Relaxed structures: CaLa2Zn3

In CaLa2Zn3, every Zn atom was replaced by Li, Ga, Cd or Hg. Each began in the structure of CaLa2Zn3, and the atoms and the lattice relaxed within its symmetry.

CaLa2Zn3 (P4/mmm), relaxed in BEEF-vdW (VASP):
{"group": "P4/mmm", "cell": {"a": 3.779, "c": 11.282}, "sites": [["Ca", "1a", 0, 0, 0], ["La", "2g", 0, 0, 0.3352], ["Zn", "1d", 0.5, 0.5, 0.5], ["Zn", "2h", 0.5, 0.5, 0.167]]}

CaLa2Zn3 (P4/mmm), relaxed in r2SCAN+SOC (our DFT code):
{"group": "P4/mmm", "cell": {"a": 3.733, "c": 11.162}, "sites": [["Ca", "1a", 0, 0, 0], ["La", "2g", 0, 0, 0.3341], ["Zn", "1d", 0.5, 0.5, 0.5], ["Zn", "2h", 0.5, 0.5, 0.166]]}

CaLa2Zn3 (P4/mmm), relaxed in HSE06 (our DFT code):
{"group": "P4/mmm", "cell": {"a": 3.78, "c": 11.212}, "sites": [["Ca", "1a", 0, 0, 0], ["La", "2g", 0, 0, 0.3346], ["Zn", "1d", 0.5, 0.5, 0.5], ["Zn", "2h", 0.5, 0.5, 0.1711]]}

CaLa2Zn3 (P4/mmm), relaxed in HISS (our DFT code):
{"group": "P4/mmm", "cell": {"a": 3.784, "c": 11.247}, "sites": [["Ca", "1a", 0, 0, 0], ["La", "2g", 0, 0, 0.3345], ["Zn", "1d", 0.5, 0.5, 0.5], ["Zn", "2h", 0.5, 0.5, 0.1714]]}

CaLa2Zn3 (P4/mmm), relaxed in AM05 (SIESTA):
{"group": "P4/mmm", "cell": {"a": 3.68, "c": 10.979}, "sites": [["Ca", "1a", 0, 0, 0], ["La", "2g", 0, 0, 0.3341], ["Zn", "1d", 0.5, 0.5, 0.5], ["Zn", "2h", 0.5, 0.5, 0.1635]]}

CaLa2Li3 (P4/mmm), unstable to distortion according to a learned potential, relaxed in PBEsol (our DFT code):
{"group": "P4/mmm", "cell": {"a": 3.734, "c": 12.263}, "sites": [["Ca", "1a", 0, 0, 0], ["La", "2g", 0, 0, 0.3363], ["Li", "1d", 0.5, 0.5, 0.5], ["Li", "2h", 0.5, 0.5, 0.1685]]}

CaLa2Li3 (P4/mmm), unstable to distortion according to a learned potential, relaxed in BEEF-vdW (VASP):
{"group": "P4/mmm", "cell": {"a": 3.834, "c": 12.174}, "sites": [["Ca", "1a", 0, 0, 0], ["La", "2g", 0, 0, 0.3367], ["Li", "1d", 0.5, 0.5, 0.5], ["Li", "2h", 0.5, 0.5, 0.1677]]}

CaLa2Li3 (P4/mmm), unstable to distortion according to a learned potential, relaxed in r2SCAN+SOC (our DFT code):
{"group": "P4/mmm", "cell": {"a": 3.859, "c": 12.28}, "sites": [["Ca", "1a", 0, 0, 0], ["La", "2g", 0, 0, 0.337], ["Li", "1d", 0.5, 0.5, 0.5], ["Li", "2h", 0.5, 0.5, 0.167]]}

CaLa2Li3 (P4/mmm), unstable to distortion according to a learned potential, relaxed in HSE06 (our DFT code):
{"group": "P4/mmm", "cell": {"a": 3.893, "c": 12.22}, "sites": [["Ca", "1a", 0, 0, 0], ["La", "2g", 0, 0, 0.3364], ["Li", "1d", 0.5, 0.5, 0.5], ["Li", "2h", 0.5, 0.5, 0.1685]]}

CaLa2Li3 (P4/mmm), unstable to distortion according to a learned potential, relaxed in HISS (our DFT code):
{"group": "P4/mmm", "cell": {"a": 3.918, "c": 12.325}, "sites": [["Ca", "1a", 0, 0, 0], ["La", "2g", 0, 0, 0.3371], ["Li", "1d", 0.5, 0.5, 0.5], ["Li", "2h", 0.5, 0.5, 0.1683]]}

CaLa2Ga3 (P4/mmm), relaxed in r2SCAN (our DFT code):
{"group": "P4/mmm", "cell": {"a": 3.698, "c": 11.405}, "sites": [["Ca", "1a", 0, 0, 0], ["Ga", "1d", 0.5, 0.5, 0.5], ["Ga", "2h", 0.5, 0.5, 0.1523], ["La", "2g", 0, 0, 0.3268]]}

CaLa2Ga3 (P4/mmm), relaxed in PBEsol (our DFT code):
{"group": "P4/mmm", "cell": {"a": 3.613, "c": 11.411}, "sites": [["Ca", "1a", 0, 0, 0], ["Ga", "1d", 0.5, 0.5, 0.5], ["Ga", "2h", 0.5, 0.5, 0.1545], ["La", "2g", 0, 0, 0.3276]]}

CaLa2Ga3 (P4/mmm), relaxed in BEEF-vdW (VASP):
{"group": "P4/mmm", "cell": {"a": 3.727, "c": 11.517}, "sites": [["Ca", "1a", 0, 0, 0], ["Ga", "1d", 0.5, 0.5, 0.5], ["Ga", "2h", 0.5, 0.5, 0.1564], ["La", "2g", 0, 0, 0.3282]]}

CaLa2Ga3 (P4/mmm), relaxed in LDA (GPAW):
{"group": "P4/mmm", "cell": {"a": 3.561, "c": 11.33}, "sites": [["Ca", "1a", 0, 0, 0], ["Ga", "1d", 0.5, 0.5, 0.5], ["Ga", "2h", 0.5, 0.5, 0.1532], ["La", "2g", 0, 0, 0.3272]]}

CaLa2Ga3 (P4/mmm), relaxed in r2SCAN+SOC (our DFT code):
{"group": "P4/mmm", "cell": {"a": 3.698, "c": 11.403}, "sites": [["Ca", "1a", 0, 0, 0], ["Ga", "1d", 0.5, 0.5, 0.5], ["Ga", "2h", 0.5, 0.5, 0.1523], ["La", "2g", 0, 0, 0.3267]]}

CaLa2Ga3 (P4/mmm), relaxed in HSE06 (our DFT code):
{"group": "P4/mmm", "cell": {"a": 3.678, "c": 11.574}, "sites": [["Ca", "1a", 0, 0, 0], ["Ga", "1d", 0.5, 0.5, 0.5], ["Ga", "2h", 0.5, 0.5, 0.1514], ["La", "2g", 0, 0, 0.3276]]}

CaLa2Ga3 (P4/mmm), relaxed in HISS (our DFT code):
{"group": "P4/mmm", "cell": {"a": 3.685, "c": 11.536}, "sites": [["Ca", "1a", 0, 0, 0], ["Ga", "1d", 0.5, 0.5, 0.5], ["Ga", "2h", 0.5, 0.5, 0.1504], ["La", "2g", 0, 0, 0.3272]]}

CaLa2Cd3 (P4/mmm), relaxed in PBEsol (our DFT code):
{"group": "P4/mmm", "cell": {"a": 3.828, "c": 11.573}, "sites": [["Ca", "1a", 0, 0, 0], ["Cd", "1d", 0.5, 0.5, 0.5], ["Cd", "2h", 0.5, 0.5, 0.1622], ["La", "2g", 0, 0, 0.3324]]}

CaLa2Cd3 (P4/mmm), relaxed in BEEF-vdW (VASP):
{"group": "P4/mmm", "cell": {"a": 3.947, "c": 11.853}, "sites": [["Ca", "1a", 0, 0, 0], ["Cd", "1d", 0.5, 0.5, 0.5], ["Cd", "2h", 0.5, 0.5, 0.1637], ["La", "2g", 0, 0, 0.3334]]}

CaLa2Cd3 (P4/mmm), relaxed in r2SCAN+SOC (our DFT code):
{"group": "P4/mmm", "cell": {"a": 3.888, "c": 11.761}, "sites": [["Ca", "1a", 0, 0, 0], ["Cd", "1d", 0.5, 0.5, 0.5], ["Cd", "2h", 0.5, 0.5, 0.162], ["La", "2g", 0, 0, 0.3322]]}

CaLa2Cd3 (P4/mmm), relaxed in HSE06 (our DFT code):
{"group": "P4/mmm", "cell": {"a": 3.927, "c": 11.768}, "sites": [["Ca", "1a", 0, 0, 0], ["Cd", "1d", 0.5, 0.5, 0.5], ["Cd", "2h", 0.5, 0.5, 0.1659], ["La", "2g", 0, 0, 0.3327]]}

CaLa2Cd3 (P4/mmm), relaxed in HISS (our DFT code):
{"group": "P4/mmm", "cell": {"a": 3.931, "c": 11.808}, "sites": [["Ca", "1a", 0, 0, 0], ["Cd", "1d", 0.5, 0.5, 0.5], ["Cd", "2h", 0.5, 0.5, 0.1657], ["La", "2g", 0, 0, 0.3325]]}

CaLa2Hg3 (P4/mmm), relaxed in PBEsol (our DFT code):
{"group": "P4/mmm", "cell": {"a": 3.784, "c": 11.544}, "sites": [["Ca", "1a", 0, 0, 0], ["Hg", "1d", 0.5, 0.5, 0.5], ["Hg", "2h", 0.5, 0.5, 0.1613], ["La", "2g", 0, 0, 0.3308]]}

CaLa2Hg3 (P4/mmm), relaxed in BEEF-vdW (VASP):
{"group": "P4/mmm", "cell": {"a": 3.919, "c": 11.796}, "sites": [["Ca", "1a", 0, 0, 0], ["Hg", "1d", 0.5, 0.5, 0.5], ["Hg", "2h", 0.5, 0.5, 0.1637], ["La", "2g", 0, 0, 0.3325]]}

CaLa2Hg3 (P4/mmm), relaxed in r2SCAN+SOC (our DFT code):
{"group": "P4/mmm", "cell": {"a": 3.828, "c": 11.631}, "sites": [["Ca", "1a", 0, 0, 0], ["Hg", "1d", 0.5, 0.5, 0.5], ["Hg", "2h", 0.5, 0.5, 0.1611], ["La", "2g", 0, 0, 0.3302]]}

CaLa2Hg3 (P4/mmm), relaxed in HSE06 (our DFT code):
{"group": "P4/mmm", "cell": {"a": 3.886, "c": 11.639}, "sites": [["Ca", "1a", 0, 0, 0], ["Hg", "1d", 0.5, 0.5, 0.5], ["Hg", "2h", 0.5, 0.5, 0.1671], ["La", "2g", 0, 0, 0.3309]]}

CaLa2Hg3 (P4/mmm), relaxed in HISS (our DFT code):
{"group": "P4/mmm", "cell": {"a": 3.889, "c": 11.672}, "sites": [["Ca", "1a", 0, 0, 0], ["Hg", "1d", 0.5, 0.5, 0.5], ["Hg", "2h", 0.5, 0.5, 0.1676], ["La", "2g", 0, 0, 0.3307]]}

CaLa2Hg3 (P4/mmm), relaxed in AM05 (SIESTA):
{"group": "P4/mmm", "cell": {"a": 3.729, "c": 11.505}, "sites": [["Ca", "1a", 0, 0, 0], ["Hg", "1d", 0.5, 0.5, 0.5], ["Hg", "2h", 0.5, 0.5, 0.1554], ["La", "2g", 0, 0, 0.3286]]}

CaLa2Cd3 (P4/mmm), held on the lattice of CaLa2Zn3, relaxed in r2SCAN (our DFT code):
{"group": "P4/mmm", "cell": {"a": 3.734, "c": 11.156}, "sites": [["Ca", "1a", 0, 0, 0], ["Cd", "1d", 0.5, 0.5, 0.5], ["Cd", "2h", 0.5, 0.5, 0.1553], ["La", "2g", 0, 0, 0.33]]}

CaLa2Cd3 (P4/mmm), held on the lattice of CaLa2Zn3, relaxed in PBEsol (our DFT code):
{"group": "P4/mmm", "cell": {"a": 3.679, "c": 10.971}, "sites": [["Ca", "1a", 0, 0, 0], ["Cd", "1d", 0.5, 0.5, 0.5], ["Cd", "2h", 0.5, 0.5, 0.1556], ["La", "2g", 0, 0, 0.3303]]}

CaLa2Cd3 (P4/mmm), held on the lattice of CaLa2Zn3, relaxed in BEEF-vdW (VASP):
{"group": "P4/mmm", "cell": {"a": 3.779, "c": 11.279}, "sites": [["Ca", "1a", 0, 0, 0], ["Cd", "1d", 0.5, 0.5, 0.5], ["Cd", "2h", 0.5, 0.5, 0.1567], ["La", "2g", 0, 0, 0.3305]]}

CaLa2Cd3 (P4/mmm), held on the lattice of CaLa2Zn3, relaxed in LDA (GPAW):
{"group": "P4/mmm", "cell": {"a": 3.628, "c": 10.818}, "sites": [["Ca", "1a", 0, 0, 0], ["Cd", "1d", 0.5, 0.5, 0.5], ["Cd", "2h", 0.5, 0.5, 0.1536], ["La", "2g", 0, 0, 0.3294]]}

CaLa2Cd3 (P4/mmm), held on the lattice of CaLa2Zn3, relaxed in r2SCAN+SOC (our DFT code):
{"group": "P4/mmm", "cell": {"a": 3.733, "c": 11.162}, "sites": [["Ca", "1a", 0, 0, 0], ["Cd", "1d", 0.5, 0.5, 0.5], ["Cd", "2h", 0.5, 0.5, 0.1551], ["La", "2g", 0, 0, 0.3297]]}

CaLa2Cd3 (P4/mmm), held on the lattice of CaLa2Zn3, relaxed in HSE06 (our DFT code):
{"group": "P4/mmm", "cell": {"a": 3.78, "c": 11.214}, "sites": [["Ca", "1a", 0, 0, 0], ["Cd", "1d", 0.5, 0.5, 0.5], ["Cd", "2h", 0.5, 0.5, 0.1589], ["La", "2g", 0, 0, 0.3301]]}

CaLa2Cd3 (P4/mmm), held on the lattice of CaLa2Zn3, relaxed in HISS (our DFT code):
{"group": "P4/mmm", "cell": {"a": 3.785, "c": 11.246}, "sites": [["Ca", "1a", 0, 0, 0], ["Cd", "1d", 0.5, 0.5, 0.5], ["Cd", "2h", 0.5, 0.5, 0.1582], ["La", "2g", 0, 0, 0.3298]]}
